Monoclinic YNi7Al4 from first principles

This crystal was modelled from Pt2Al (Pnma) by replacing 87.5% of the Pt by Ni in an ordered pattern, then replacing Pt by Y.

Structure relaxed by r2SCAN in our DFT code. Relaxed separately: the hybrid HSE06 (our DFT code) and the machine-learned potential MACE-MPA-0.

Computing times, on virtual CPUs of a shared AMD EPYC server
Method | k-points | One run
r2SCAN (our DFT code) | 6×8×4 | 2 min on 1 CPU
rMS-RPBEl (VASP) | 6×8×4 | not given
r2SCAN+rVV10 (our DFT code) | 6×8×4 | 87 s on 1 CPU
HISS (our DFT code) | 6×8×4 | 1.9 min on 6 CPUs
HSE06 (our DFT code) | 6×8×4 | 1.8 min on 6 CPUs
MACE-MPA-0 | n/a | under 1 s on 1 CPU
One run is the wall time to compute the 12-atom cell from scratch, at fixed geometry with those k-points, plus any analysis of its bands, orbitals and charges, which differs between methods.

An atom moved by 0.9 Å as the cell relaxed, so its bonds may not be those that it was built with. The cell's proportions changed by 23% as it relaxed. The properties listed below are for a state with no moment on Ni. HSE06 tends to make a metal's bands too wide and its moments too large, so a GGA is often nearer to measurement. The density of states is a broadened average over interpolated bands, and can be 20% or more from the value at the Fermi level itself.

The crystal is monoclinic, Pm (No. 6), with a = 4.916 Å, b = 3.840 Å, c = 8.410 Å, β = 99.4°. Its sites are Al 1b (0.607, 1/2, 0.638), 1a (0.221, 0, 0.410), 1a (0.914, 0, 0.056), 1b (0.191, 1/2, 0.881); Y 1b (0.668, 1/2, 0.281); Ni 1a (0.399, 0, 0.733), 1a (0.921, 0, 0.777), 1b (0.148, 1/2, 0.171), 1b (0.686, 1/2, 0.926), 1a (0.407, 0, 0.036), 1a (0.751, 0, 0.507), 1b (0.087, 1/2, 0.584).

Property | Method and value
Formation energy (eV/atom) | r2SCAN gives −0.453, HSE06 gives −0.498, MACE-MPA-0 gives −0.469
Volume per atom (Å³) | r2SCAN gives 13.05, HSE06 gives 13.04, MACE-MPA-0 gives 13.33
Bulk modulus (GPa) | MACE-MPA-0 gives 119
Density of states within 0.4 eV of E_F (states/eV per atom) | r2SCAN gives 0.46, HSE06 gives 0.30

It has no band gap in r2SCAN, and the states at the Fermi level are mainly Ni d and Al p. It has none in HISS or HSE06 either.

At 0 K, MACE-MPA-0 finds no imaginary vibration in a supercell of 48 atoms.